Relaxed structures: Cs2LiSbBr6

Shear strain was applied to Cs2LiSbBr6 between [001] and [100]. The strain is the decrease of the right angle between them, in hundredths of a radian. Indices refer to the conventional cell of the ordered crystal (Amm2). Only the atoms relaxed in the strained cells.

Cs2LiSbBr6 (Amm2), +0.75% shear strain between [001] and [100], relaxed in PBE (GPAW):
{"group": "Cm", "cell": {"a": 7.996, "b": 7.929, "c": 11.975, "beta": 90.43}, "sites": [["Br", "2a", 0.494, 0.5, 0.2688], ["Br", "2a", 0.4963, 0.5, 0.7311], ["Br", "4b", 0.2419, 0.2495, 0.0001], ["Br", "4b", 0.2753, 0.2458, 0.4996], ["Cs", "2a", 0.4913, 0, 0.8031], ["Cs", "2a", 0.4942, 0, 0.1973], ["Li", "2a", 0.4962, 0.5, 0.0002], ["Sb", "2a", 0.4937, 0.5, 0.5]]}

Cs2LiSbBr6 (Amm2), +1.5% shear strain between [001] and [100], relaxed in PBE (GPAW):
{"group": "Cm", "cell": {"a": 7.997, "b": 7.929, "c": 11.976, "beta": 90.86}, "sites": [["Br", "2a", 0.4929, 0.5, 0.2688], ["Br", "2a", 0.4973, 0.5, 0.7311], ["Br", "4b", 0.2419, 0.2495, 0.0002], ["Br", "4b", 0.2753, 0.2459, 0.4991], ["Cs", "2a", 0.4896, 0, 0.8033], ["Cs", "2a", 0.4958, 0, 0.1975], ["Li", "2a", 0.4962, 0.5, 0.0006], ["Sb", "2a", 0.4937, 0.5, 0.5001]]}

Cs2LiSbBr6 (Amm2), +2.25% shear strain between [001] and [100], relaxed in PBE (GPAW):
{"group": "Cm", "cell": {"a": 7.997, "b": 7.929, "c": 11.976, "beta": 91.29}, "sites": [["Br", "2a", 0.4918, 0.5, 0.2687], ["Br", "2a", 0.4983, 0.5, 0.7311], ["Br", "4b", 0.2419, 0.2495, 0.0003], ["Br", "4b", 0.2754, 0.2459, 0.4986], ["Cs", "2a", 0.4881, 0, 0.8035], ["Cs", "2a", 0.4973, 0, 0.1977], ["Li", "2a", 0.4963, 0.5, 0.0009], ["Sb", "2a", 0.4937, 0.5, 0.5001]]}
